Relaxed structures: Ba2Ga3Si

In Ba2Ga3Si, one Si atom in 4 was replaced by Al or In. All runs used one cell of 24 atoms, in which the atoms and the lattice relaxed.

Ba2Ga3Si (Fmmm), relaxed in HISS:
{"group": "Fmmm", "cell": {"a": 8.654, "b": 10.287, "c": 14.967}, "sites": [["Ba", "8f", 0.25, 0.25, 0.25], ["Ba", "8h", 0, 0.241, 0], ["Ga", "8i", 0, 0, 0.3327], ["Ga", "16n", 0.2499, 0, 0.0841], ["Si", "8i", 0, 0, 0.1673]]}

Al substituting for Si in Ba2Ga3Si (Fmmm), 1 in 4, relaxed in r2SCAN:
24
Lattice="-8.7234 0 0 0 -5.1341 -7.5691 0 -5.1341 7.5691" pbc="T T T"
Ga -6.562 -5.134 -6.295
Ga -2.162 -5.134 -6.295
Ga -4.362 -5.134 -5.033
Si 0 -5.134 -5.041
Ba -6.569 -7.682 -3.77
Ba -2.154 -7.682 -3.77
Ba -6.569 -2.587 -3.77
Ba -2.154 -2.587 -3.77
Ga 0 -5.134 -2.559
Si -4.362 -5.134 -2.53
Ga -6.551 -5.134 -1.278
Ga -2.172 -5.134 -1.278
Ba -4.362 -7.668 -0.037
Ba 0 -7.739 0.01
Ba -4.362 -2.6 -0.037
Ba 0 -2.529 0.01
Ga -6.552 -5.134 1.256
Ga -2.171 -5.134 1.256
Al -4.362 -5.134 2.537
Ga 0 -5.134 2.527
Si 0 -5.134 5.037
Ga -4.362 -5.134 5.06
Ga -6.554 -5.134 6.317
Ga -2.17 -5.134 6.317

Al substituting for Si in Ba2Ga3Si (Fmmm), 1 in 4, relaxed in PBEsol:
24
Lattice="-8.6641 0 0 0 -5.0175 -7.5132 0 -5.0175 7.5132" pbc="T T T"
Ga -6.52 -5.018 -6.243
Ga -2.144 -5.018 -6.243
Ga -4.332 -5.018 -4.992
Si 0 -5.018 -5.006
Ba -6.524 -7.511 -3.741
Ba -2.14 -7.511 -3.741
Ba -6.524 -2.524 -3.741
Ba -2.14 -2.524 -3.741
Si -4.332 -5.018 -2.512
Ga 0 -5.018 -2.545
Ga -6.502 -5.018 -1.275
Ga -2.162 -5.018 -1.275
Ba 0 -7.559 0.004
Ba -4.332 -7.497 -0.033
Ba -4.332 -2.538 -0.033
Ba 0 -2.476 0.004
Ga -6.511 -5.018 1.243
Ga -2.153 -5.018 1.243
Al -4.332 -5.018 2.52
Ga 0 -5.018 2.514
Ga -4.332 -5.018 5.029
Si 0 -5.018 5
Ga -6.513 -5.018 6.268
Ga -2.151 -5.018 6.268

Al substituting for Si in Ba2Ga3Si (Fmmm), 1 in 4, relaxed in HSE06:
24
Lattice="-8.7685 0 0 0 -5.1279 -7.5937 0 -5.1279 7.5937" pbc="T T T"
Ga -6.596 -5.128 -6.316
Ga -2.172 -5.128 -6.316
Si 0 -5.128 -5.058
Ga -4.384 -5.128 -5.049
Ba -6.604 -7.672 -3.783
Ba -2.165 -7.672 -3.783
Ba -6.604 -2.583 -3.783
Ba -2.165 -2.583 -3.783
Ga 0 -5.128 -2.57
Si -4.384 -5.128 -2.538
Ga -6.586 -5.128 -1.285
Ga -2.183 -5.128 -1.285
Ba 0 -7.741 0.013
Ba -4.384 -7.64 -0.04
Ba -4.384 -2.615 -0.04
Ba 0 -2.515 0.013
Ga -6.586 -5.128 1.264
Ga -2.183 -5.128 1.264
Al -4.384 -5.128 2.544
Ga 0 -5.128 2.535
Ga -4.384 -5.128 5.078
Si 0 -5.128 5.053
Ga -6.59 -5.128 6.338
Ga -2.179 -5.128 6.338

Al substituting for Si in Ba2Ga3Si (Fmmm), 1 in 4, relaxed in HISS:
24
Lattice="-8.7225 0 0 0 -5.1333 -7.5508 0 -5.1333 7.5508" pbc="T T T"
Ga -6.561 -5.133 -6.279
Ga -2.162 -5.133 -6.279
Ga -4.361 -5.133 -5.022
Si 0 -5.133 -5.03
Ba -6.568 -7.683 -3.762
Ba -2.154 -7.683 -3.762
Ba -6.568 -2.584 -3.762
Ba -2.154 -2.584 -3.762
Ga 0 -5.133 -2.556
Si -4.361 -5.133 -2.524
Ga -6.553 -5.133 -1.281
Ga -2.169 -5.133 -1.281
Ba 0 -7.748 0.013
Ba -4.361 -7.645 -0.039
Ba -4.361 -2.621 -0.039
Ba 0 -2.518 0.013
Ga -6.555 -5.133 1.256
Ga -2.168 -5.133 1.256
Al -4.361 -5.133 2.528
Ga 0 -5.133 2.518
Si 0 -5.133 5.025
Ga -4.361 -5.133 5.056
Ga -6.555 -5.133 6.304
Ga -2.168 -5.133 6.304

In substituting for Si in Ba2Ga3Si (Fmmm), 1 in 4, relaxed in r2SCAN:
24
Lattice="-8.7537 0 0 0 -5.1445 -7.6147 0 -5.1445 7.6147" pbc="T T T"
Ga -6.586 -5.144 -6.321
Ga -2.167 -5.144 -6.321
Ga -4.377 -5.144 -5.064
Si 0 -5.144 -5.072
Ba -6.602 -7.693 -3.788
Ba -2.151 -7.693 -3.788
Ba -6.602 -2.596 -3.788
Ba -2.151 -2.596 -3.788
Ga 0 -5.144 -2.59
Si -4.377 -5.144 -2.548
Ga -6.586 -5.144 -1.312
Ga -2.168 -5.144 -1.312
Ba 0 -7.78 0.001
Ba -4.377 -7.674 -0.04
Ba -4.377 -2.615 -0.04
Ba 0 -2.509 0.001
Ga -6.653 -5.144 1.201
Ga -2.101 -5.144 1.201
In -4.377 -5.144 2.563
Ga 0 -5.144 2.556
Si 0 -5.144 5.07
Ga -4.377 -5.144 5.19
Ga -6.587 -5.144 6.38
Ga -2.167 -5.144 6.38

In substituting for Si in Ba2Ga3Si (Fmmm), 1 in 4, relaxed in PBEsol:
24
Lattice="-8.6925 0 0 0 -5.0284 -7.5597 0 -5.0284 7.5597" pbc="T T T"
Ga -6.543 -5.028 -6.271
Ga -2.149 -5.028 -6.271
Ga -4.346 -5.028 -5.024
Si 0 -5.028 -5.038
Ba -6.558 -7.521 -3.758
Ba -2.135 -7.521 -3.758
Ba -6.558 -2.536 -3.758
Ba -2.135 -2.536 -3.758
Ga 0 -5.028 -2.574
Si -4.346 -5.028 -2.531
Ga -6.533 -5.028 -1.308
Ga -2.159 -5.028 -1.308
Ba 0 -7.598 -0.003
Ba -4.346 -7.508 -0.039
Ba -4.346 -2.549 -0.039
Ba 0 -2.459 -0.003
Ga -6.608 -5.028 1.191
Ga -2.084 -5.028 1.191
In -4.346 -5.028 2.544
Ga 0 -5.028 2.546
Si 0 -5.028 5.036
Ga -4.346 -5.028 5.153
Ga -6.547 -5.028 6.33
Ga -2.146 -5.028 6.33

In substituting for Si in Ba2Ga3Si (Fmmm), 1 in 4, relaxed in HSE06:
24
Lattice="-8.8031 0 0 0 -5.1389 -7.6366 0 -5.1389 7.6366" pbc="T T T"
Ga -6.624 -5.139 -6.341
Ga -2.179 -5.139 -6.341
Ga -4.402 -5.139 -5.078
Si 0 -5.139 -5.087
Ba -6.643 -7.683 -3.798
Ba -2.16 -7.683 -3.798
Ba -6.643 -2.595 -3.798
Ba -2.16 -2.595 -3.798
Si -4.402 -5.139 -2.556
Ga 0 -5.139 -2.599
Ga -6.623 -5.139 -1.317
Ga -2.18 -5.139 -1.317
Ba 0 -7.782 0.006
Ba -4.402 -7.648 -0.048
Ba -4.402 -2.63 -0.048
Ba 0 -2.495 0.006
Ga -6.686 -5.139 1.212
Ga -2.117 -5.139 1.212
In -4.402 -5.139 2.569
Ga 0 -5.139 2.561
Si 0 -5.139 5.084
Ga -4.402 -5.139 5.203
Ga -6.626 -5.139 6.399
Ga -2.178 -5.139 6.399

In substituting for Si in Ba2Ga3Si (Fmmm), 1 in 4, relaxed in HISS:
24
Lattice="-8.7538 0 0 0 -5.1444 -7.5933 0 -5.1444 7.5933" pbc="T T T"
Ga -6.586 -5.144 -6.305
Ga -2.168 -5.144 -6.305
Ga -4.377 -5.144 -5.05
Si 0 -5.144 -5.057
Ba -6.606 -7.694 -3.777
Ba -2.148 -7.694 -3.777
Ba -6.606 -2.594 -3.777
Ba -2.148 -2.594 -3.777
Ga 0 -5.144 -2.585
Si -4.377 -5.144 -2.543
Ga -6.588 -5.144 -1.31
Ga -2.166 -5.144 -1.31
Ba 0 -7.79 0.006
Ba -4.377 -7.653 -0.047
Ba -4.377 -2.636 -0.047
Ba 0 -2.499 0.006
Ga -6.649 -5.144 1.206
Ga -2.105 -5.144 1.206
Ga 0 -5.144 2.542
In -4.377 -5.144 2.554
Si 0 -5.144 5.056
Ga -4.377 -5.144 5.176
Ga -6.587 -5.144 6.365
Ga -2.167 -5.144 6.365
